Magnetic moments of ZrV4Ni5Sn5 (R3m)

The starting structure is that of ScZr4Ni5Sn5 (R3m), with Zr replaced by V, and Sc replaced by Zr.

VASP relaxed the atoms and the lattice in PBE, with PBE PAW potentials (V_pv, Ni_pv, Zr_sv, Sn_d), a 520 eV cutoff, Gaussian smearing of 0.1 eV and 7×7×7 k-points along the computed cell's own vectors. The spins are collinear and spin–orbit coupling is left out, so no moment has an orbital part. An atom's moment is the part within a sphere round it, so the atoms' moments needn't add up to the cell's. In a test, such moments on V to Ni lay typically 0.2 to 0.4 μB from measured ordered moments. In a test, a search of spin orders like the one below ended with antiparallel spins for three in four known antiferromagnets, and with parallel ones for seven in eight ferromagnets.

Computing times, on virtual CPUs of a shared Intel Xeon server
Method | k-points | Work | Runs | Total CPU time
PBE (VASP) | 7×7×7 | 1 cell of 15 atoms, relaxed | 4 | 7.4 h
A total includes any relaxation, mostly from another method's geometry, and further runs for band edges, spin states, other properties or references, whose cells and meshes can differ.

The PBE formation energy is against the pure elements, each relaxed by the same method, and has no fitted corrections. In a test on known compounds, such values lay typically 0.05 eV per atom from measured enthalpies, and over 0.18 in one case of ten. It doesn't show whether the crystal is stable against other compounds.

The crystal is trigonal, R3m (No. 160, hexagonal axes), with a = 4.194 Å, c = 51.203 Å. These and the sites are of the conventional cell, and the computed one has 15 atoms.

Element | Site | Position | Spin moment in PBE (μB)
V | 3a | 0, 0, 0.6486 | 1.05
V | 3a | 0, 0, 0.2494 | 0.97
V | 3a | 0, 0, 0.8506 | 0.92
V | 3a | 0, 0, 0.4510 | 1.12
Ni | 3a | 0, 0, 0.9978 | 0.02
Ni | 3a | 0, 0, 0.5993 | 0.03
Ni | 3a | 0, 0, 0.2005 | 0.02
Ni | 3a | 0, 0, 0.8023 | 0.02
Ni | 3a | 0, 0, 0.4013 | 0.00
Zr | 3a | 0, 0, 0.0499 | −0.09
Sn | 3a | 0, 0, 0.3472 | −0.04
Sn | 3a | 0, 0, 0.1508 | −0.07
Sn | 3a | 0, 0, 0.7532 | −0.04
Sn | 3a | 0, 0, 0.9482 | −0.06
Sn | 3a | 0, 0, 0.5497 | −0.06

Net spin moment of the 15-atom cell: PBE gives 3.94 μB
Formation energy: PBE gives −0.170 eV/atom
Volume: PBE gives 17.34 Å³ per atom

In PBE the state given has parallel spins, and no gap or one of under 0.1 eV. Its spins started with sizes of 2.5 μB on V and 1.5 μB on Ni. The crystal was first relaxed from a start with parallel spins, and two other patterns of signs were then tried at that geometry. The first state is the one given. The nearest other had antiparallel spins that don't cancel, with a net moment of 1.76 μB for this cell, and lay within 1 meV per atom of V of it, above or below. So small a difference leaves the true order open. The relaxation kept the symmetry of the atoms and their starting spins. Any distortions of under 0.02 Å were then averaged out.